Relaxed structures: IrSbSe

Films of IrSbSe with (001) faces were cut to different thicknesses. Each has the bulk's composition, and bare surfaces. The in-plane lattice was held at the bulk's, and all atoms relaxed.

The (001) surface of IrSbSe (P213), 6.2 Å film, relaxed in HSE06 (VASP):
12
Lattice="6.1887 0 0 0 6.1887 0 0 0 17.6467" pbc="T T F"
Sb 2.399 2.409 6.521
Se 5.439 3.9 6.616
Ir 1.46 4.653 7.378
Ir 4.647 1.684 7.523
Se 0.782 0.826 7.917
Sb 3.839 5.462 7.962
Se 3.876 2.268 9.73
Sb 0.745 3.821 9.685
Ir 1.552 1.411 10.124
Ir 4.554 4.631 10.269
Se 2.345 5.383 11.03
Sb 5.493 0.686 11.126

The (001) surface of IrSbSe (P213), 6.2 Å film, relaxed in PBEsol (VASP):
12
Lattice="6.1859 0 0 0 6.1859 0 0 0 17.6467" pbc="T T F"
Sb 2.418 2.412 6.519
Se 5.448 3.856 6.617
Ir 1.448 4.632 7.381
Ir 4.657 1.683 7.547
Se 0.765 0.792 7.895
Sb 3.822 5.467 7.939
Sb 0.729 3.811 9.707
Se 3.858 2.301 9.751
Ir 1.564 1.41 10.099
Ir 4.541 4.647 10.266
Se 2.355 5.423 11.03
Sb 5.511 0.681 11.128

The (001) surface of IrSbSe (P213), 6.2 Å film, relaxed in r2SCAN (VASP):
12
Lattice="6.2302 0 0 0 6.2302 0 0 0 17.6467" pbc="T T F"
Sb 2.42 2.422 6.497
Se 5.488 3.904 6.603
Ir 1.472 4.663 7.381
Ir 4.67 1.692 7.526
Se 0.779 0.817 7.901
Sb 3.862 5.498 7.936
Se 3.894 2.298 9.745
Sb 0.747 3.847 9.711
Ir 1.554 1.423 10.121
Ir 4.587 4.683 10.266
Se 2.373 5.442 11.044
Sb 5.536 0.693 11.15

The (001) surface of IrSbSe (P213), 9.3 Å film, relaxed in HSE06 (VASP):
18
Lattice="6.1887 0 0 0 6.1887 0 0 0 20.7396" pbc="T T F"
Sb 2.492 2.393 6.499
Se 5.516 3.877 6.6
Ir 1.544 4.632 7.369
Ir 4.723 1.66 7.531
Se 0.873 0.805 7.922
Sb 3.932 5.411 8.015
Sb 0.758 3.827 9.62
Se 3.871 2.27 9.655
Ir 1.59 1.494 10.329
Ir 4.598 4.589 10.411
Sb 5.43 0.733 11.12
Se 2.318 5.364 11.085
Sb 2.257 2.317 12.725
Se 5.316 3.9 12.818
Ir 1.466 4.754 13.208
Ir 4.645 1.538 13.37
Se 0.672 0.783 14.139
Sb 3.697 5.488 14.241

The (001) surface of IrSbSe (P213), 9.3 Å film, relaxed in PBEsol (VASP):
18
Lattice="6.1859 0 0 0 6.1859 0 0 0 20.7396" pbc="T T F"
Sb 2.558 2.412 6.493
Se 5.566 3.843 6.607
Ir 1.579 4.628 7.369
Ir 4.779 1.667 7.567
Se 0.903 0.793 7.898
Sb 3.956 5.423 8.004
Sb 0.745 3.814 9.613
Se 3.861 2.287 9.665
Ir 1.602 1.491 10.325
Ir 4.584 4.584 10.415
Sb 5.441 0.721 11.127
Se 2.325 5.38 11.075
Sb 2.23 2.33 12.736
Se 5.283 3.886 12.842
Ir 1.407 4.76 13.173
Ir 4.607 1.535 13.371
Se 0.62 0.75 14.133
Sb 3.628 5.505 14.247

The (001) surface of IrSbSe (P213), 9.3 Å film, relaxed in r2SCAN (VASP):
18
Lattice="6.2302 0 0 0 6.2302 0 0 0 20.7396" pbc="T T F"
Sb 2.51 2.412 6.466
Se 5.558 3.889 6.581
Ir 1.555 4.65 7.357
Ir 4.743 1.671 7.522
Se 0.865 0.805 7.884
Sb 3.949 5.452 7.986
Sb 0.761 3.854 9.62
Se 3.892 2.296 9.651
Ir 1.6 1.517 10.339
Ir 4.63 4.632 10.4
Sb 5.469 0.739 11.12
Se 2.338 5.411 11.089
Sb 2.281 2.337 12.753
Se 5.365 3.921 12.856
Ir 1.487 4.786 13.218
Ir 4.675 1.535 13.382
Se 0.672 0.774 14.158
Sb 3.72 5.528 14.273

The (001) surface of IrSbSe (P213), 12.4 Å film, relaxed in HSE06 (VASP):
24
Lattice="6.1887 0 0 0 6.1887 0 0 0 23.8326" pbc="T T F"
Sb 2.437 2.43 6.493
Se 5.472 3.931 6.589
Ir 1.5 4.678 7.363
Ir 4.676 1.706 7.508
Se 0.831 0.851 7.941
Sb 3.888 5.46 8.013
Se 3.843 2.304 9.641
Sb 0.73 3.871 9.614
Ir 1.552 1.523 10.323
Ir 4.571 4.626 10.396
Sb 5.377 0.787 11.13
Se 2.254 5.392 11.099
Sb 2.282 2.307 12.702
Se 5.349 3.891 12.734
Ir 1.477 4.657 13.437
Ir 4.647 1.571 13.51
Se 0.749 0.791 14.192
Sb 3.824 5.412 14.218
Sb 0.794 3.823 15.82
Se 3.926 2.243 15.892
Ir 1.581 1.388 16.324
Ir 4.595 4.605 16.47
Se 2.378 5.352 17.244
Sb 5.531 0.665 17.34

The (001) surface of IrSbSe (P213), 12.4 Å film, relaxed in PBEsol (VASP):
24
Lattice="6.1859 0 0 0 6.1859 0 0 0 23.8326" pbc="T T F"
Sb 2.468 2.445 6.486
Se 5.492 3.904 6.588
Ir 1.506 4.674 7.359
Ir 4.698 1.711 7.522
Se 0.831 0.839 7.926
Sb 3.886 5.468 8.008
Se 3.821 2.316 9.639
Sb 0.704 3.856 9.606
Ir 1.547 1.513 10.313
Ir 4.547 4.621 10.405
Sb 5.371 0.781 11.142
Se 2.245 5.393 11.107
Sb 2.278 2.312 12.69
Se 5.338 3.886 12.725
Ir 1.454 4.658 13.428
Ir 4.64 1.58 13.519
Se 0.728 0.777 14.194
Sb 3.797 5.423 14.227
Sb 0.793 3.811 15.825
Se 3.924 2.254 15.906
Ir 1.605 1.382 16.311
Ir 4.599 4.605 16.474
Se 2.399 5.375 17.245
Sb 5.561 0.648 17.347

The (001) surface of IrSbSe (P213), 12.4 Å film, relaxed in r2SCAN (VASP):
24
Lattice="6.2302 0 0 0 6.2302 0 0 0 23.8326" pbc="T T F"
Sb 2.456 2.445 6.449
Se 5.516 3.943 6.553
Ir 1.512 4.694 7.337
Ir 4.695 1.714 7.483
Se 0.827 0.85 7.9
Sb 3.909 5.496 7.974
Se 3.868 2.324 9.623
Sb 0.737 3.898 9.602
Ir 1.559 1.541 10.318
Ir 4.609 4.666 10.376
Sb 5.417 0.792 11.128
Se 2.276 5.431 11.098
Sb 2.302 2.323 12.705
Se 5.391 3.914 12.735
Ir 4.674 1.574 13.515
Ir 1.494 4.679 13.457
Se 0.753 0.791 14.21
Sb 3.852 5.448 14.23
Se 3.942 2.266 15.933
Sb 0.794 3.85 15.858
Ir 1.58 1.401 16.35
Ir 4.628 4.651 16.496
Se 2.4 5.402 17.28
Sb 5.571 0.67 17.384
